Relaxed structures: V6AlSb

Biaxial strain was applied to V6AlSb in the (111) plane. Positive strain is tensile. Indices refer to the conventional cell of the ordered crystal (Pm-3). The atoms and the rest of the lattice relaxed, so that the only stress is the imposed one.

V6AlSb (Pm-3), -3% biaxial strain in the (111) plane, relaxed in PBE (VASP):
{"group": "R-3", "cell": {"a": 6.691, "c": 8.8}, "sites": [["Al", "3a", 0, 0, 0], ["Sb", "3b", 0, 0, 0.5], ["V", "18f", 0.0049, 0.7645, 0.7534]]}

V6AlSb (Pm-3), -1.5% biaxial strain in the (111) plane, relaxed in PBE (VASP):
{"group": "R-3", "cell": {"a": 6.795, "c": 8.645}, "sites": [["Al", "3a", 0, 0, 0], ["Sb", "3b", 0, 0, 0.5], ["V", "18f", 0.0059, 0.7604, 0.7543]]}

V6AlSb (Pm-3), +1.5% biaxial strain in the (111) plane, relaxed in PBE (VASP):
{"group": "R-3", "cell": {"a": 7.002, "c": 8.272}, "sites": [["Al", "3a", 0, 0, 0], ["Sb", "3b", 0, 0, 0.5], ["V", "18f", 0.008, 0.2604, 0.7526]]}

V6AlSb (Pm-3), +3% biaxial strain in the (111) plane, relaxed in PBE (VASP):
{"group": "R-3", "cell": {"a": 7.105, "c": 8.127}, "sites": [["Al", "3a", 0, 0, 0], ["Sb", "3b", 0, 0, 0.5], ["V", "18f", 0.0067, 0.2635, 0.7523]]}

V6AlSb (Pm-3), +3% biaxial strain in the (111) plane, other dimensions held, relaxed in PBE (VASP):
{"group": "R-3", "cell": {"a": 7.105, "c": 8.449}, "sites": [["Al", "3a", 0, 0, 0], ["Sb", "3b", 0, 0, 0.5], ["V", "18f", 0.0089, 0.2601, 0.7527]]}
